Crystal record: Co2PdPtFe8 (C2/m)

Co2PdPtFe8 was derived from CoPdNi4 (Cmmm) by replacing 50% of the Pd by Pt in an ordered pattern, then replacing Ni by Fe.

How was it computed?
The geometry is from PBEsol (420 eV cutoff) under symmetry constraints. Single-point runs followed with the hybrid HSE12s. Values from the machine-learned potential MACE-MPA-0 follow a separate relaxation.

Computing times, on virtual CPUs of a shared AMD EPYC server
Method | k-points | One run
PBEsol | 7×7×6 | 98 s on 2 CPUs
r2SCAN | 7×7×6 | 78 s on 2 CPUs
HSE12s | 7×7×6 | 2.5 min on 16 CPUs
MACE-MPA-0 | n/a | under 1 s on 1 CPU
PBEsol+DMFT (w2dynamics) | 8×8×6 | not given
One run is the wall time to compute the 12-atom cell from scratch, at fixed geometry with those k-points, plus any analysis of its bands, orbitals and charges, which differs between methods. DMFT's k-points and times are for primitive cells, which can have fewer atoms, and one run covers its bands and all the iterations of its loop.

The cell's proportions changed by 41% as it relaxed. HSE12s tends to make a metal's bands too wide and its moments too large, so a GGA is often nearer to measurement. HSE12s is a refit of the screened hybrid HSE06, with more exact exchange of half the range. The spins were started parallel, and another order may lie lower.

Where are the atoms?
data_Co2PdPtFe8
_symmetry_space_group_name_H-M 'C2/m'
_symmetry_Int_Tables_number 12
_cell_length_a 5.791
_cell_length_b 8.167
_cell_length_c 6.198
_cell_angle_alpha 90
_cell_angle_beta 103.51
_cell_angle_gamma 90
loop_
_atom_site_label
_atom_site_fract_x
_atom_site_fract_y
_atom_site_fract_z
Co1 0.25 0.25 0
Fe1 0.0832 0.25 0.3329
Fe2 0.1635 0 0.6536
Fe3 0.3369 0 0.347
Pt1 0 0 0
Pd1 0 0.5 0

What is known of its stability?
At 0 K, r2SCAN in a DFT program finds no imaginary vibration at the zone centre. In PBEsol it is unstable against its elements.

What does the calculation predict?
Property | Method and value
Formation energy (eV/atom) | PBEsol gives 0.048, MACE-MPA-0 gives 0.008
Spin moment per atom (μB) | PBEsol gives 2.07, HSE12s gives 2.50
Volume per atom (Å³) | PBEsol gives 11.88, MACE-MPA-0 gives 12.59
Bulk modulus (GPa) | MACE-MPA-0 gives 196

It has no band gap in PBEsol, and the states at the Fermi level are mainly Fe d and Co d. It has none in HSE12s either. The hybrid HSE06 in a DFT program has no result, as it relaxes the crystal to another structure. Dynamical mean-field theory (PBEsol+DMFT in w2dynamics; U = 7.3 eV and J = 0.88 eV on Co d; U = 6.6 eV and J = 0.82 eV on Fe d; U = 5.1 eV and J = 0.7 eV on Pd d) describes the paramagnet at 600 K. Such results depend on U and J. The paramagnet is a bad metal, in which d electrons of Fe scatter too strongly to form quasiparticles, so it has no mass enhancement. It has unscreened d moments of up to 2.2 μB.